Relaxed structures: Ta2S5

In Ta2S5, one Ta atom in 8 was replaced by Hf or W. All runs used one cell of 28 atoms, in which the atoms and the lattice relaxed.

W substituting for Ta in Ta2S5 (Pmmn), 1 in 8, relaxed in PBEsol (VASP) (doubtful):
28
Lattice="-0.0624 5.6263 4.584 0.0624 -5.6263 4.584 14.2717 -0.1555 0" pbc="T T T"
Ta 9.469 -0.672 2.043
S 11.925 -0.342 2.032
S 2.572 -0.056 2.038
S 7.189 0.085 2.038
Ta 5.028 -0.695 2.093
S 9.55 -5.416 4.355
W 2.157 -5.08 4.355
Ta 11.974 -5.113 4.355
S 2.181 -2.988 4.355
S 12.133 -2.978 4.355
S 14.268 -0.39 4.355
S 4.545 0.088 4.355
S 9.53 0.057 4.355
Ta 11.988 0.379 4.355
Ta 2.109 0.677 4.355
S 12.136 2.513 4.355
S 1.917 2.813 4.355
S 5.079 -2.841 6.519
Ta 5.028 -0.695 6.617
S 9.278 2.82 6.562
S 9.341 -2.806 6.731
Ta 9.469 -0.672 6.666
S 11.925 -0.342 6.678
S 2.572 -0.056 6.671
S 7.189 0.085 6.672
S 5.016 2.785 6.774
S 14.235 -0.241 8.939
S 4.463 -0.126 8.939
